Relaxed structures: Re2S3Se

In a sheet of Re2S3Se, every Re atom was replaced by Ti or W. Each began in the structure of Re2S3Se, and the atoms and the in-plane lattice relaxed within its symmetry.

A sheet of Ti2S3Se, relaxed in PBEsol (GPAW):
6
Lattice="5.7561 0 0 0 3.3219 0 0 0 16.3684" pbc="T T F"
Se 3.926 0 6.526
S 1.007 1.661 6.666
Ti 1.957 0 8.117
Ti 4.869 1.661 8.28
S 3.856 0 9.654
S 1.026 1.661 9.67

A sheet of W2S3Se, held on the lattice of Re2S3Se, relaxed in PBEsol (GPAW):
6
Lattice="5.697 0 0 0 3.026 0 0 0 16.2666" pbc="T T F"
Se 3.843 0 6.486
S 0.997 1.513 6.651
W 1.956 0 8.213
W 4.836 1.513 8.212
S 3.842 0 9.755
S 0.996 1.513 9.786
